Relaxed structures: AgCu4

In AgCu4, one Cu atom in 20 (next to 12 Cu) was replaced by Ni or Au. All runs used one cell of 25 atoms, in which the atoms and the lattice relaxed.

AgCu4 (I4/mmm), relaxed in r2SCAN+rVV10:
{"group": "I4/mmm", "cell": {"a": 2.66, "c": 17.628}, "sites": [["Ag", "2a", 0, 0, 0], ["Cu", "4e", 0, 0, 0.2039], ["Cu", "4e", 0, 0, 0.3884]]}

AgCu4 (I4/mmm), relaxed in HSE06:
{"group": "I4/mmm", "cell": {"a": 2.725, "c": 17.76}, "sites": [["Ag", "2a", 0, 0, 0], ["Cu", "4e", 0, 0, 0.2038], ["Cu", "4e", 0, 0, 0.389]]}

Ni substituting for Cu (next to 12 Cu) in AgCu4 (I4/mmm), 1 in 20, relaxed in r2SCAN:
{"group": "I4", "cell": {"a": 6.065, "c": 17.123}, "sites": [["Ag", "2a", 0, 0, 0.6009], ["Ag", "8c", 0.0999, 0.6998, 0.0995], ["Cu", "2a", 0, 0, 0.2122], ["Cu", "2a", 0, 0, 0.8044], ["Cu", "2a", 0, 0, 0.9873], ["Cu", "8c", 0.0991, 0.7026, 0.4871], ["Cu", "8c", 0.0997, 0.699, 0.7127], ["Cu", "8c", 0.0997, 0.7018, 0.3047], ["Cu", "8c", 0.1013, 0.6994, 0.8959], ["Ni", "2a", 0, 0, 0.3956]]}

Ni substituting for Cu (next to 12 Cu) in AgCu4 (I4/mmm), 1 in 20, relaxed in PBEsol:
{"group": "I4", "cell": {"a": 5.924, "c": 17.659}, "sites": [["Ag", "2a", 0, 0, 0.6005], ["Ag", "8c", 0.1, 0.6999, 0.0997], ["Cu", "2a", 0, 0, 0.2108], ["Cu", "2a", 0, 0, 0.8039], ["Cu", "2a", 0, 0, 0.9888], ["Cu", "8c", 0.0991, 0.7018, 0.4887], ["Cu", "8c", 0.0996, 0.7014, 0.3041], ["Cu", "8c", 0.0998, 0.6995, 0.7112], ["Cu", "8c", 0.1021, 0.6995, 0.8963], ["Ni", "2a", 0, 0, 0.3962]]}

Ni substituting for Cu (next to 12 Cu) in AgCu4 (I4/mmm), 1 in 20, relaxed in r2SCAN+rVV10:
{"group": "I4", "cell": {"a": 6.035, "c": 17.048}, "sites": [["Ag", "2a", 0, 0, 0.6008], ["Ag", "8c", 0.1, 0.6999, 0.0996], ["Cu", "2a", 0, 0, 0.2119], ["Cu", "2a", 0, 0, 0.8043], ["Cu", "2a", 0, 0, 0.9875], ["Cu", "8c", 0.0992, 0.7023, 0.4874], ["Cu", "8c", 0.0997, 0.7017, 0.3046], ["Cu", "8c", 0.0997, 0.6991, 0.7125], ["Cu", "8c", 0.1013, 0.6994, 0.8959], ["Ni", "2a", 0, 0, 0.3957]]}

Ni substituting for Cu (next to 12 Cu) in AgCu4 (I4/mmm), 1 in 20, relaxed in HSE06:
{"group": "I4", "cell": {"a": 6.151, "c": 17.31}, "sites": [["Ag", "2a", 0, 0, 0.6013], ["Ag", "8c", 0.1, 0.6997, 0.0993], ["Cu", "2a", 0, 0, 0.2109], ["Cu", "2a", 0, 0, 0.8042], ["Cu", "2a", 0, 0, 0.9881], ["Cu", "8c", 0.0988, 0.7039, 0.4878], ["Cu", "8c", 0.0995, 0.703, 0.3049], ["Cu", "8c", 0.0996, 0.6984, 0.7119], ["Cu", "8c", 0.1012, 0.6992, 0.8961], ["Ni", "2a", 0, 0, 0.3957]]}

Au substituting for Cu (next to 12 Cu) in AgCu4 (I4/mmm), 1 in 20, relaxed in r2SCAN:
{"group": "I4", "cell": {"a": 5.999, "c": 17.947}, "sites": [["Ag", "2a", 0, 0, 0.3984], ["Ag", "8c", 0.1007, 0.7003, 0.9016], ["Au", "2a", 0, 0, 0.1971], ["Cu", "2a", 0, 0, 0.012], ["Cu", "2a", 0, 0, 0.6027], ["Cu", "2a", 0, 0, 0.7896], ["Cu", "8c", 0.0973, 0.7037, 0.6959], ["Cu", "8c", 0.1013, 0.7023, 0.5104], ["Cu", "8c", 0.1021, 0.6915, 0.1008], ["Cu", "8c", 0.1044, 0.6884, 0.2914]]}

Au substituting for Cu (next to 12 Cu) in AgCu4 (I4/mmm), 1 in 20, relaxed in PBEsol:
{"group": "I4", "cell": {"a": 5.959, "c": 17.872}, "sites": [["Ag", "2a", 0, 0, 0.3985], ["Ag", "8c", 0.1006, 0.7003, 0.9015], ["Au", "2a", 0, 0, 0.1971], ["Cu", "2a", 0, 0, 0.0113], ["Cu", "2a", 0, 0, 0.6024], ["Cu", "2a", 0, 0, 0.7905], ["Cu", "8c", 0.0972, 0.7035, 0.6962], ["Cu", "8c", 0.1011, 0.7022, 0.5096], ["Cu", "8c", 0.1022, 0.6917, 0.1007], ["Cu", "8c", 0.104, 0.6897, 0.2921]]}

Au substituting for Cu (next to 12 Cu) in AgCu4 (I4/mmm), 1 in 20, relaxed in r2SCAN+rVV10:
{"group": "I4", "cell": {"a": 5.971, "c": 17.855}, "sites": [["Ag", "2a", 0, 0, 0.5983], ["Ag", "8c", 0.1007, 0.7003, 0.1016], ["Au", "2a", 0, 0, 0.3971], ["Cu", "2a", 0, 0, 0.2119], ["Cu", "2a", 0, 0, 0.8026], ["Cu", "2a", 0, 0, 0.9898], ["Cu", "8c", 0.0972, 0.7035, 0.896], ["Cu", "8c", 0.1012, 0.7023, 0.7101], ["Cu", "8c", 0.1021, 0.6915, 0.3008], ["Cu", "8c", 0.1044, 0.6887, 0.4916]]}

Au substituting for Cu (next to 12 Cu) in AgCu4 (I4/mmm), 1 in 20, relaxed in HSE06:
{"group": "I4", "cell": {"a": 6.054, "c": 18.318}, "sites": [["Ag", "2a", 0, 0, 0.3992], ["Ag", "8c", 0.1003, 0.7003, 0.9012], ["Au", "2a", 0, 0, 0.1969], ["Cu", "2a", 0, 0, 0.0107], ["Cu", "2a", 0, 0, 0.6025], ["Cu", "2a", 0, 0, 0.7905], ["Cu", "8c", 0.0979, 0.7035, 0.6962], ["Cu", "8c", 0.1007, 0.7015, 0.5095], ["Cu", "8c", 0.102, 0.6929, 0.101], ["Cu", "8c", 0.1032, 0.6914, 0.2921]]}
